Relaxed structures: HfNb2N3

In HfNb2N3, one N atom in 24 (site 1 of 3) was replaced by H or C. All runs used one cell of 48 atoms, in which the atoms and the lattice relaxed.

HfNb2N3 (P-6m2), relaxed in PBEsol:
{"group": "P-6m2", "cell": {"a": 3.001, "c": 16.517}, "sites": [["Hf", "2g", 0, 0, 0.3327], ["N", "2h", "1/3", "2/3", 0.0827], ["N", "2h", "1/3", "2/3", 0.2466], ["N", "2h", "1/3", "2/3", 0.4188], ["Nb", "1a", 0, 0, 0], ["Nb", "1f", "2/3", "1/3", 0.5], ["Nb", "2i", "2/3", "1/3", 0.1661]]}

HfNb2N3 (P-6m2), relaxed in r2SCAN+D3(BJ)-ATM:
{"group": "P-6m2", "cell": {"a": 3.01, "c": 16.651}, "sites": [["Hf", "2g", 0, 0, 0.3329], ["N", "2i", "2/3", "1/3", 0.083], ["N", "2i", "2/3", "1/3", 0.2472], ["N", "2i", "2/3", "1/3", 0.4187], ["Nb", "1a", 0, 0, 0], ["Nb", "1d", "1/3", "2/3", 0.5], ["Nb", "2h", "1/3", "2/3", 0.1664]]}

HfNb2N3 (P-6m2), relaxed in HSE06:
{"group": "P-6m2", "cell": {"a": 3.002, "c": 16.584}, "sites": [["Hf", "2g", 0, 0, 0.3327], ["N", "2i", "2/3", "1/3", 0.0828], ["N", "2i", "2/3", "1/3", 0.2465], ["N", "2i", "2/3", "1/3", 0.419], ["Nb", "1a", 0, 0, 0], ["Nb", "1d", "1/3", "2/3", 0.5], ["Nb", "2h", "1/3", "2/3", 0.1661]]}

H substituting for N (site 1 of 3) in HfNb2N3 (P-6m2), 1 in 24, relaxed in r2SCAN:
{"group": "P3m1", "cell": {"a": 6.048, "c": 16.596}, "sites": [["H", "1a", 0, 0, 0.7536], ["Hf", "1c", "2/3", "1/3", 0.3331], ["Hf", "1c", "2/3", "1/3", 0.6691], ["Hf", "3d", 0.1671, 0.3342, 0.3331], ["Hf", "3d", 0.169, 0.3379, 0.6685], ["N", "1a", 0, 0, 0.0822], ["N", "1a", 0, 0, 0.247], ["N", "1a", 0, 0, 0.4186], ["N", "1a", 0, 0, 0.5814], ["N", "1a", 0, 0, 0.9139], ["N", "3d", 0.0003, 0.5001, 0.0826], ["N", "3d", 0.0021, 0.501, 0.7539], ["N", "3d", 0.0032, 0.5016, 0.9175], ["N", "3d", 0.5001, 0.0002, 0.2473], ["N", "3d", 0.5002, 0.0003, 0.4189], ["N", "3d", 0.5018, 0.0036, 0.5819], ["Nb", "1b", "1/3", "2/3", 0.1664], ["Nb", "1b", "1/3", "2/3", 0.5008], ["Nb", "1b", "1/3", "2/3", 0.8338], ["Nb", "1c", "2/3", "1/3", 0.9988], ["Nb", "3d", 0.1666, 0.3333, 0.9989], ["Nb", "3d", 0.3326, 0.1663, 0.5004], ["Nb", "3d", 0.333, 0.1665, 0.166], ["Nb", "3d", 0.3394, 0.1697, 0.8316]]}

H substituting for N (site 1 of 3) in HfNb2N3 (P-6m2), 1 in 24, relaxed in PBEsol:
{"group": "P3m1", "cell": {"a": 6.019, "c": 16.427}, "sites": [["H", "1a", 0, 0, 0.7541], ["Hf", "1c", "2/3", "1/3", 0.3328], ["Hf", "1c", "2/3", "1/3", 0.6691], ["Hf", "3d", 0.1669, 0.3338, 0.3328], ["Hf", "3d", 0.1685, 0.3371, 0.6686], ["N", "1a", 0, 0, 0.0819], ["N", "1a", 0, 0, 0.2464], ["N", "1a", 0, 0, 0.4187], ["N", "1a", 0, 0, 0.5815], ["N", "1a", 0, 0, 0.9142], ["N", "3d", 0.0003, 0.5002, 0.0823], ["N", "3d", 0.0017, 0.5009, 0.7543], ["N", "3d", 0.0028, 0.5014, 0.9178], ["N", "3d", 0.5001, 0.0002, 0.419], ["N", "3d", 0.5001, 0.0002, 0.2467], ["N", "3d", 0.5014, 0.0028, 0.5816], ["Nb", "1b", "1/3", "2/3", 0.1661], ["Nb", "1b", "1/3", "2/3", 0.5007], ["Nb", "1b", "1/3", "2/3", 0.8341], ["Nb", "1c", "2/3", "1/3", 0.9988], ["Nb", "3d", 0.1666, 0.3331, 0.9989], ["Nb", "3d", 0.3326, 0.1663, 0.5005], ["Nb", "3d", 0.333, 0.1665, 0.1656], ["Nb", "3d", 0.339, 0.1695, 0.8323]]}

H substituting for N (site 1 of 3) in HfNb2N3 (P-6m2), 1 in 24, relaxed in r2SCAN+D3(BJ)-ATM:
{"group": "P3m1", "cell": {"a": 6.036, "c": 16.563}, "sites": [["H", "1a", 0, 0, 0.7536], ["Hf", "1c", "2/3", "1/3", 0.3331], ["Hf", "1c", "2/3", "1/3", 0.6691], ["Hf", "3d", 0.1671, 0.3341, 0.3331], ["Hf", "3d", 0.1688, 0.3377, 0.6685], ["N", "1a", 0, 0, 0.0822], ["N", "1a", 0, 0, 0.247], ["N", "1a", 0, 0, 0.4186], ["N", "1a", 0, 0, 0.5815], ["N", "1a", 0, 0, 0.9139], ["N", "3d", 0.0002, 0.5001, 0.0825], ["N", "3d", 0.0021, 0.5011, 0.7539], ["N", "3d", 0.0031, 0.5016, 0.9175], ["N", "3d", 0.5001, 0.0002, 0.2472], ["N", "3d", 0.5002, 0.0003, 0.4189], ["N", "3d", 0.5017, 0.0034, 0.5819], ["Nb", "1b", "1/3", "2/3", 0.1664], ["Nb", "1b", "1/3", "2/3", 0.5008], ["Nb", "1b", "1/3", "2/3", 0.8338], ["Nb", "1c", "2/3", "1/3", 0.9988], ["Nb", "3d", 0.1666, 0.3333, 0.9989], ["Nb", "3d", 0.3326, 0.1663, 0.5004], ["Nb", "3d", 0.333, 0.1665, 0.166], ["Nb", "3d", 0.3393, 0.1696, 0.8316]]}

H substituting for N (site 1 of 3) in HfNb2N3 (P-6m2), 1 in 24, relaxed in HSE06:
{"group": "P3m1", "cell": {"a": 6.022, "c": 16.5}, "sites": [["H", "1a", 0, 0, 0.7548], ["Hf", "1c", "2/3", "1/3", 0.3329], ["Hf", "1c", "2/3", "1/3", 0.6693], ["Hf", "3d", 0.1672, 0.3344, 0.333], ["Hf", "3d", 0.1692, 0.3384, 0.6686], ["N", "1a", 0, 0, 0.082], ["N", "1a", 0, 0, 0.2463], ["N", "1a", 0, 0, 0.4189], ["N", "1a", 0, 0, 0.5808], ["N", "1a", 0, 0, 0.9141], ["N", "3d", 0.0004, 0.5002, 0.0824], ["N", "3d", 0.0023, 0.5012, 0.7546], ["N", "3d", 0.0032, 0.5016, 0.9177], ["N", "3d", 0.5001, 0.0001, 0.2465], ["N", "3d", 0.5003, 0.0005, 0.4192], ["N", "3d", 0.502, 0.0039, 0.5814], ["Nb", "1b", "1/3", "2/3", 0.1661], ["Nb", "1b", "1/3", "2/3", 0.5008], ["Nb", "1b", "1/3", "2/3", 0.8342], ["Nb", "1c", "2/3", "1/3", 0.9988], ["Nb", "3d", 0.1667, 0.3333, 0.9989], ["Nb", "3d", 0.3327, 0.1663, 0.5003], ["Nb", "3d", 0.3329, 0.1665, 0.1657], ["Nb", "3d", 0.3403, 0.1701, 0.8319]]}

C substituting for N (site 1 of 3) in HfNb2N3 (P-6m2), 1 in 24, relaxed in r2SCAN:
{"group": "P3m1", "cell": {"a": 6.044, "c": 16.653}, "sites": [["C", "1a", 0, 0, 0.7532], ["Hf", "1c", "2/3", "1/3", 0.3327], ["Hf", "1c", "2/3", "1/3", 0.6674], ["Hf", "3d", 0.1662, 0.3325, 0.6682], ["Hf", "3d", 0.1667, 0.3333, 0.3329], ["N", "1a", 0, 0, 0.083], ["N", "1a", 0, 0, 0.2472], ["N", "1a", 0, 0, 0.4185], ["N", "1a", 0, 0, 0.5806], ["N", "1a", 0, 0, 0.9175], ["N", "3d", 0, 0.5, 0.2473], ["N", "3d", 0.0003, 0.5001, 0.4186], ["N", "3d", 0.0005, 0.5002, 0.7524], ["N", "3d", 0.002, 0.501, 0.9172], ["N", "3d", 0.5001, 0.0003, 0.083], ["N", "3d", 0.5007, 0.0014, 0.5815], ["Nb", "1b", "1/3", "2/3", 0.1665], ["Nb", "1b", "1/3", "2/3", 0.5005], ["Nb", "1b", "1/3", "2/3", 0.8336], ["Nb", "1c", "2/3", "1/3", 0.9995], ["Nb", "3d", 0.1668, 0.3336, 0.9998], ["Nb", "3d", 0.3326, 0.1663, 0.8326], ["Nb", "3d", 0.3333, 0.1667, 0.1664], ["Nb", "3d", 0.3335, 0.1667, 0.5]]}

C substituting for N (site 1 of 3) in HfNb2N3 (P-6m2), 1 in 24, relaxed in PBEsol:
{"group": "P3m1", "cell": {"a": 6.014, "c": 16.49}, "sites": [["C", "1a", 0, 0, 0.7537], ["Hf", "1c", "2/3", "1/3", 0.3325], ["Hf", "1c", "2/3", "1/3", 0.6677], ["Hf", "3d", 0.1664, 0.3327, 0.6683], ["Hf", "3d", 0.1667, 0.3334, 0.3326], ["N", "1a", 0, 0, 0.0828], ["N", "1a", 0, 0, 0.2466], ["N", "1a", 0, 0, 0.4186], ["N", "1a", 0, 0, 0.5804], ["N", "1a", 0, 0, 0.9179], ["N", "3d", 0.0002, 0.5001, 0.4187], ["N", "3d", 0.0004, 0.5002, 0.7532], ["N", "3d", 0.002, 0.501, 0.9176], ["N", "3d", 0.5, 0, 0.2467], ["N", "3d", 0.5001, 0.0003, 0.0827], ["N", "3d", 0.5007, 0.0015, 0.5812], ["Nb", "1b", "1/3", "2/3", 0.1662], ["Nb", "1b", "1/3", "2/3", 0.5004], ["Nb", "1b", "1/3", "2/3", 0.8339], ["Nb", "1c", "2/3", "1/3", 0.9995], ["Nb", "3d", 0.1668, 0.3335, 0.9999], ["Nb", "3d", 0.333, 0.1665, 0.8332], ["Nb", "3d", 0.3333, "1/6", 0.166], ["Nb", "3d", 0.3335, 0.1667, 0.4999]]}

C substituting for N (site 1 of 3) in HfNb2N3 (P-6m2), 1 in 24, relaxed in r2SCAN+D3(BJ)-ATM:
{"group": "P3m1", "cell": {"a": 6.032, "c": 16.62}, "sites": [["C", "1a", 0, 0, 0.7533], ["Hf", "1c", "2/3", "1/3", 0.3327], ["Hf", "1c", "2/3", "1/3", 0.6674], ["Hf", "3d", 0.1663, 0.3325, 0.6682], ["Hf", "3d", 0.1667, 0.3333, 0.3328], ["N", "1a", 0, 0, 0.083], ["N", "1a", 0, 0, 0.2472], ["N", "1a", 0, 0, 0.4185], ["N", "1a", 0, 0, 0.5806], ["N", "1a", 0, 0, 0.9175], ["N", "3d", 0, 0.5, 0.2472], ["N", "3d", 0.0003, 0.5001, 0.4186], ["N", "3d", 0.0005, 0.5003, 0.7525], ["N", "3d", 0.002, 0.501, 0.9172], ["N", "3d", 0.5001, 0.0003, 0.083], ["N", "3d", 0.5007, 0.0014, 0.5815], ["Nb", "1b", "1/3", "2/3", 0.1664], ["Nb", "1b", "1/3", "2/3", 0.5005], ["Nb", "1b", "1/3", "2/3", 0.8336], ["Nb", "1c", "2/3", "1/3", 0.9995], ["Nb", "3d", 0.1668, 0.3336, 0.9998], ["Nb", "3d", 0.3327, 0.1663, 0.8327], ["Nb", "3d", 0.3333, 0.1667, 0.1663], ["Nb", "3d", 0.3335, 0.1668, 0.5]]}

C substituting for N (site 1 of 3) in HfNb2N3 (P-6m2), 1 in 24, relaxed in HSE06:
{"group": "P3m1", "cell": {"a": 6.017, "c": 16.555}, "sites": [["C", "1a", 0, 0, 0.7538], ["Hf", "1c", "2/3", "1/3", 0.3325], ["Hf", "1c", "2/3", "1/3", 0.6677], ["Hf", "3d", 0.1663, 0.3325, 0.6684], ["Hf", "3d", 0.1667, 0.3333, 0.3327], ["N", "1a", 0, 0, 0.0829], ["N", "1a", 0, 0, 0.2465], ["N", "1a", 0, 0, 0.4189], ["N", "1a", 0, 0, 0.5803], ["N", "1a", 0, 0, 0.9177], ["N", "3d", 0, 0.5, 0.2466], ["N", "3d", 0.0003, 0.5001, 0.419], ["N", "3d", 0.0004, 0.5002, 0.7531], ["N", "3d", 0.0021, 0.501, 0.9174], ["N", "3d", 0.5001, 0.0003, 0.0828], ["N", "3d", 0.5007, 0.0014, 0.5811], ["Nb", "1b", "1/3", "2/3", 0.1662], ["Nb", "1b", "1/3", "2/3", 0.5005], ["Nb", "1b", "1/3", "2/3", 0.8339], ["Nb", "1c", "2/3", "1/3", 0.9994], ["Nb", "3d", 0.1668, 0.3336, 0.9998], ["Nb", "3d", 0.3328, 0.1664, 0.8329], ["Nb", "3d", 0.3333, 0.1667, 0.166], ["Nb", "3d", 0.3335, 0.1668, 0.5]]}
